Relaxed structures: Ca3Hf2TaN6

In Ca3Hf2TaN6, one Hf atom in 6 was replaced by Zr or Sn. All runs used one cell of 36 atoms, in which the atoms and the lattice relaxed.

Ca3Hf2TaN6 (C2/m), relaxed in HSE06:
{"group": "C2/m", "cell": {"a": 14.513, "b": 3.234, "c": 6.703, "beta": 106.06}, "sites": [["Ca", "2a", 0, 0, 0], ["Ca", "4i", 0.1663, 0.5, 0.3335], ["Hf", "4i", 0.1661, 0.5, 0.8339], ["N", "4i", 0.0059, 0.5, 0.7218], ["N", "4i", 0.1537, 0, 0.5973], ["N", "4i", 0.1743, 0, 0.0634], ["Ta", "2c", 0, 0, 0.5]]}

Ca3Hf2TaN6 (C2/m), relaxed in HSE03:
{"group": "C2/m", "cell": {"a": 14.519, "b": 3.235, "c": 6.705, "beta": 106.05}, "sites": [["Ca", "2a", 0, 0, 0], ["Ca", "4i", 0.1663, 0.5, 0.3335], ["Hf", "4i", 0.1661, 0.5, 0.8339], ["N", "4i", 0.0058, 0.5, 0.7217], ["N", "4i", 0.1537, 0, 0.5973], ["N", "4i", 0.1743, 0, 0.0635], ["Ta", "2c", 0, 0, 0.5]]}

Zr substituting for Hf in Ca3Hf2TaN6 (C2/m), 1 in 6, relaxed in r2SCAN:
36
Lattice="-1.8506 3.2397 6.4492 -5.4155 1.6202 -6.4533 -7.2665 -4.8604 -0.0036" pbc="T T T"
Hf -8.139 0.002 -5.383
N -6.018 0 -4.661
Ca -10.882 -1.619 -4.304
N -8.398 -1.607 -3.849
Ta -6.34 1.621 -3.226
N -11.547 -0.001 -2.598
N -4.286 1.618 -2.6
Ca -9.068 -3.242 -2.157
Ca -9.066 0.002 -2.156
N -6.664 0.004 -1.795
N -6.664 3.236 -1.798
Hf -11.809 -1.62 -1.078
Hf -4.543 -0.001 -1.073
N -9.683 -1.635 -0.425
N -2.419 0 -0.41
N -9.684 1.634 -0.424
Ca -7.266 -1.622 -0.004
Ca -7.265 1.621 -0.003
N -4.85 -1.619 0.407
N -12.134 -0.001 0.393
N -4.848 1.62 0.408
Zr -9.989 0 1.066
Hf -2.725 1.618 1.068
N -7.867 -3.241 1.789
N -7.851 -0.001 1.798
Ca -5.468 3.239 2.148
Ca -5.462 0 2.153
N -10.248 -1.633 2.6
N -2.98 0 2.593
Ta -8.192 -1.62 3.218
Ta -8.192 1.618 3.22
N -6.134 1.622 3.854
Ca -3.651 1.62 4.297
N -8.518 0.001 4.651
Hf -6.394 0 5.376
Ca -1.853 3.24 6.446

Zr substituting for Hf in Ca3Hf2TaN6 (C2/m), 1 in 6, relaxed in PBEsol (doubtful: it relaxed to a cell whose proportions differ from the given one's by over 8%):
36
Lattice="-1.8378 3.2186 6.4074 -5.3826 1.6102 -6.413 -7.2207 -4.8292 -0.0046" pbc="T T T"
Hf -8.091 0.002 -5.35
N -5.974 0 -4.634
Ca -10.812 -1.608 -4.279
N -8.352 -1.598 -3.823
Ta -6.302 -1.611 -3.209
Ta -6.301 1.611 -3.208
N -11.47 -0.001 -2.589
N -4.253 1.608 -2.588
Ca -9.013 -3.221 -2.145
Ca -9.012 0.002 -2.143
N -6.628 0.003 -1.782
N -6.629 3.216 -1.785
Hf -11.733 -1.609 -1.074
Hf -4.513 -0.001 -1.068
N -9.617 -1.622 -0.428
N -2.398 0 -0.413
N -9.618 1.621 -0.427
Ca -7.22 -1.611 -0.005
Ca -0.003 0 -0.003
Ca -7.219 1.611 -0.004
N -4.825 -1.609 0.409
N -12.06 -0.001 0.395
N -4.823 1.609 0.409
Zr -9.928 0 1.058
Hf -2.709 1.608 1.061
N -7.811 -3.22 1.774
N -7.797 -0.001 1.782
Ca -5.426 0 2.138
Ca -5.43 3.218 2.133
N -10.188 -1.621 2.584
N -2.967 0 2.581
Ta -8.14 -1.61 3.197
N -6.089 1.611 3.823
Ca -3.63 1.609 4.268
N -8.47 0 4.622
Hf -6.351 -0.001 5.34

Zr substituting for Hf in Ca3Hf2TaN6 (C2/m), 1 in 6, relaxed in HSE06:
36
Lattice="-1.8516 3.2357 6.4444 -5.4079 1.618 -6.4454 -7.2597 -4.8541 -0.0007" pbc="T T T"
Hf -8.127 0.001 -5.375
N -6.01 0 -4.652
Ca -10.871 -1.617 -4.297
N -8.384 -1.609 -3.843
Ta -6.333 1.619 -3.221
N -11.54 -0.001 -2.594
N -4.285 1.616 -2.598
Ca -9.057 -3.238 -2.151
Ca -9.055 0.001 -2.149
N -6.657 0.004 -1.793
N -6.658 3.232 -1.796
Hf -11.8 -1.617 -1.072
Hf -4.541 -0.001 -1.071
N -9.673 -1.628 -0.417
N -2.415 0 -0.409
N -9.674 1.627 -0.416
Ca -7.259 -1.619 -0.001
Ca -7.258 1.619 0
N -4.847 -1.617 0.409
N -12.118 -0.001 0.4
N -4.845 1.618 0.409
Zr -9.978 0 1.069
Hf -2.72 1.617 1.069
N -7.86 -3.237 1.793
N -7.849 -0.001 1.8
Ca -5.464 3.235 2.148
Ca -5.46 0 2.152
N -10.235 -1.627 2.601
N -2.974 0 2.595
Ta -8.187 -1.617 3.218
Ta -8.187 1.615 3.22
N -6.134 1.62 3.851
Ca -3.648 1.618 4.295
N -8.513 0.001 4.648
Hf -6.392 -0.001 5.373
Ca -1.854 3.236 6.441

Zr substituting for Hf in Ca3Hf2TaN6 (C2/m), 1 in 6, relaxed in HSE03:
36
Lattice="-1.8518 3.2368 6.4463 -5.4102 1.6187 -6.4478 -7.2624 -4.8559 -0.0011" pbc="T T T"
Hf -8.131 0.001 -5.377
N -6.012 0 -4.653
Ca -10.875 -1.618 -4.299
N -8.388 -1.609 -3.845
Ta -6.335 1.62 -3.222
N -11.544 -0.001 -2.596
N -4.287 1.617 -2.599
Ca -9.061 -3.239 -2.153
Ca -9.059 0.001 -2.151
N -6.66 0.004 -1.795
N -6.661 3.233 -1.798
Hf -11.804 -1.617 -1.073
Hf -4.542 -0.001 -1.071
N -9.677 -1.629 -0.418
N -2.416 0 -0.409
N -9.677 1.628 -0.417
Ca -7.262 -1.62 -0.002
Ca -7.261 1.619 0
N -4.849 -1.618 0.408
N -12.123 -0.001 0.4
N -4.847 1.618 0.409
Zr -9.982 0 1.069
Hf -2.722 1.618 1.069
N -7.863 -3.238 1.794
N -7.851 -0.001 1.801
Ca -5.466 3.236 2.149
Ca -5.462 0 2.153
N -10.239 -1.628 2.601
N -2.976 0 2.596
Ta -8.189 -1.618 3.219
Ta -8.189 1.616 3.221
N -6.136 1.62 3.852
Ca -3.649 1.618 4.296
N -8.516 0.001 4.648
Hf -6.394 -0.001 5.375
Ca -1.854 3.237 6.443

Sn substituting for Hf in Ca3Hf2TaN6 (C2/m), 1 in 6, relaxed in r2SCAN:
36
Lattice="-1.8399 3.2415 6.4498 -5.4248 1.6208 -6.4654 -7.2655 -4.8637 -0.0151" pbc="T T T"
Ca -5.427 1.621 -6.457
Hf -8.145 0.009 -5.397
N -6.017 -0.002 -4.671
Ca -10.88 -1.628 -4.328
N -8.394 -1.6 -3.862
Ta -6.331 -1.602 -3.215
Ta -6.346 1.619 -3.243
N -11.553 -0.004 -2.626
N -4.275 1.618 -2.605
Ca -9.056 -3.244 -2.185
Ca -9.076 0.001 -2.168
N -6.673 -0.005 -1.799
N -6.668 3.244 -1.804
Hf -11.817 -1.638 -1.108
Hf -4.545 0.004 -1.082
N -9.686 -1.652 -0.455
N -9.686 1.649 -0.455
N -2.411 0.001 -0.411
Ca -7.275 -1.615 -0.001
Ca -7.274 1.614 -0.01
N -4.848 -1.623 0.399
N -12.148 -0.001 0.362
N -4.852 1.622 0.4
Sn -10 -0.001 1.04
Hf -2.721 1.612 1.065
N -7.859 -3.241 1.781
N -7.859 -0.001 1.796
Ca -5.464 0 2.132
Ca -5.457 3.247 2.137
N -10.234 -1.643 2.587
N -2.982 -0.002 2.583
Ta -8.168 -1.64 3.229
N -6.123 1.624 3.84
Ca -3.643 1.62 4.29
N -8.499 0.003 4.65
Hf -6.392 0.01 5.363

Sn substituting for Hf in Ca3Hf2TaN6 (C2/m), 1 in 6, relaxed in PBEsol (doubtful: it relaxed to a cell whose proportions differ from the given one's by over 8%):
36
Lattice="-1.8253 3.2229 6.4107 -5.3964 1.6117 -6.4305 -7.2227 -4.8361 -0.0191" pbc="T T T"
Ca -5.399 1.612 -6.423
Hf -8.101 0.011 -5.369
N -5.978 0 -4.649
Ca -10.818 -1.618 -4.31
N -8.35 -1.585 -3.836
Ta -6.295 -1.593 -3.198
Ta -6.31 1.61 -3.227
N -11.48 -0.003 -2.62
N -4.246 1.608 -2.598
Ca -9.006 -3.226 -2.178
Ca -9.025 0.001 -2.161
N -6.64 -0.002 -1.789
N -6.636 3.222 -1.795
Hf -11.748 -1.63 -1.111
Hf -4.518 0.003 -1.079
N -9.624 -1.65 -0.468
N -9.624 1.645 -0.466
N -2.393 0.002 -0.415
Ca -7.231 -1.606 -0.005
Ca -7.23 1.606 -0.012
N -4.824 -1.614 0.399
N -12.09 -0.002 0.353
N -4.827 1.613 0.4
Sn -9.944 -0.002 1.024
Hf -2.705 1.6 1.057
N -7.805 -3.224 1.764
N -7.803 -0.001 1.785
Ca -5.427 0 2.117
Ca -5.422 3.227 2.121
N -10.175 -1.639 2.574
N -2.967 -0.002 2.572
Ta -8.118 -1.629 3.205
N -6.078 1.616 3.81
Ca -3.621 1.611 4.263
N -8.453 0.003 4.62
Hf -6.35 0.011 5.325

Sn substituting for Hf in Ca3Hf2TaN6 (C2/m), 1 in 6, relaxed in HSE06:
36
Lattice="-1.8425 3.2367 6.4449 -5.4154 1.6181 -6.4555 -7.2588 -4.8563 -0.0104" pbc="T T T"
Ca -5.417 1.619 -6.445
Hf -8.131 0.007 -5.386
N -6.008 -0.005 -4.66
Ca -10.869 -1.627 -4.317
N -8.381 -1.603 -3.854
Ta -6.322 -1.598 -3.211
Ta -6.339 1.616 -3.235
N -11.547 -0.004 -2.619
N -4.272 1.616 -2.6
Ca -9.045 -3.239 -2.176
Ca -9.065 0.001 -2.16
N -6.666 -0.008 -1.796
N -6.661 3.242 -1.8
Hf -11.806 -1.636 -1.098
Hf -4.542 0.005 -1.078
N -9.676 -1.642 -0.444
N -2.407 0.001 -0.409
N -9.676 1.64 -0.444
Ca -7.269 -1.612 0.003
Ca -7.268 1.611 -0.007
N -4.844 -1.622 0.401
N -12.13 -0.001 0.375
N -4.849 1.62 0.403
Sn -9.988 -0.001 1.046
Hf -2.716 1.611 1.066
N -7.854 -3.234 1.786
N -7.857 0 1.798
Ca -5.462 0 2.132
Ca -5.454 3.243 2.139
N -10.224 -1.635 2.591
N -2.978 -0.002 2.585
Ta -8.163 -1.638 3.231
N -6.125 1.621 3.836
Ca -3.641 1.617 4.289
N -8.494 0.002 4.648
Hf -6.391 0.009 5.363

Sn substituting for Hf in Ca3Hf2TaN6 (C2/m), 1 in 6, relaxed in HSE03:
36
Lattice="-1.8424 3.238 6.447 -5.4185 1.619 -6.4587 -7.2618 -4.8584 -0.0113" pbc="T T T"
Ca -5.42 1.619 -6.449
Hf -8.136 0.007 -5.389
N -6.011 -0.004 -4.662
Ca -10.874 -1.627 -4.32
N -8.385 -1.603 -3.857
Ta -6.326 -1.6 -3.212
Ta -6.342 1.617 -3.237
N -11.551 -0.004 -2.621
N -4.275 1.617 -2.602
Ca -9.049 -3.24 -2.179
Ca -9.07 0 -2.162
N -6.669 -0.007 -1.798
N -6.664 3.242 -1.802
Hf -11.811 -1.636 -1.1
Hf -4.543 0.004 -1.08
N -9.679 -1.644 -0.446
N -2.408 0.001 -0.41
N -9.68 1.641 -0.447
Ca -7.272 -1.613 0.002
Ca -7.271 1.612 -0.007
N -4.846 -1.622 0.401
N -12.137 -0.001 0.373
N -4.85 1.621 0.403
Sn -9.993 -0.001 1.045
Hf -2.718 1.612 1.066
N -7.856 -3.236 1.787
N -7.859 0 1.799
Ca -5.463 0 2.132
Ca -5.456 3.244 2.139
N -10.227 -1.637 2.591
N -2.978 -0.002 2.586
Ta -8.166 -1.638 3.231
N -6.126 1.622 3.837
Ca -3.643 1.618 4.29
N -8.497 0.002 4.648
Hf -6.392 0.009 5.364
